Monoclinic HgBi2O4 from first principles

HgBi2O4 was built from CdBi2O4 (C2/m) by replacing Cd by Hg.

HSE06: hybrid DFT (our DFT code), gave the structure
r2SCAN: meta-GGA DFT (our DFT code), relaxed for itself
MACE-MPA-0: machine-learned potential, relaxed for itself
r2SCAN+rVV10: meta-GGA DFT (our DFT code), relaxed for itself

Computing times, on virtual CPUs of a shared AMD EPYC server
Method | k-points | One run
HSE06 (our DFT code) | 8×8×8 | 45 s on 8 CPUs
r2SCAN (our DFT code) | 8×8×8 | 94 s on 1 CPU
r2SCAN+rVV10 (our DFT code) | 8×8×8 | 56 s on 1 CPU
HISS (our DFT code) | 5×5×5 | 58 s on 2 CPUs
MACE-MPA-0 | n/a | under 1 s on 1 CPU
One run is the wall time to compute the 7-atom cell from scratch, at fixed geometry with those k-points, plus any analysis of its bands, orbitals and charges, which differs between methods. Semilocal runs correct the energies, forces and stresses of HISS (our DFT code) for a coarse k-mesh, and a single run's time leaves them out.

The cell's proportions changed by 30% as it relaxed. In a related crystal, the harmonic-mean electron mass still moved on a denser k-mesh. Spin-orbit coupling is left out of the properties listed below, though the crystal holds Bi and Hg.

Property | HSE06 | r2SCAN | MACE-MPA-0 | r2SCAN+rVV10
Band gap (eV) | 3.20 | 2.51 | n/a | 2.44
Formation energy (eV/atom) | −0.839 | −0.986 | −1.084 | −1.028
Volume per atom (Å³) | 19.57 | 18.73 | 20.08 | 17.72
Harmonic-mean electron mass (m_e) | 0.890 | n/a | n/a | n/a
Harmonic-mean hole mass (m_e) | n/a | n/a | n/a | 1.48
Highest TO phonon at Γ (cm⁻¹) | n/a | n/a | 591 | n/a

Local-orbital PBEsol+D3(BJ) in the program SIESTA disagrees on the harmonic-mean electron mass, giving 0.650 m_e.

At 0 K, PBEsol in our DFT code finds almost no stiffness against one strain.

Monoclinic, C2/m (No. 12), with a = 12.395 Å, b = 3.600 Å, c = 6.511 Å, β = 109.5°
O 4i (0.8470, 0, 0.032), 4i (0.2996, 0, 0.662)
Hg 2a (0, 0, 0)
Bi 4i (0.2878, 0, 0.284)

Bi has 6 O at 2.17 to 2.70 Å.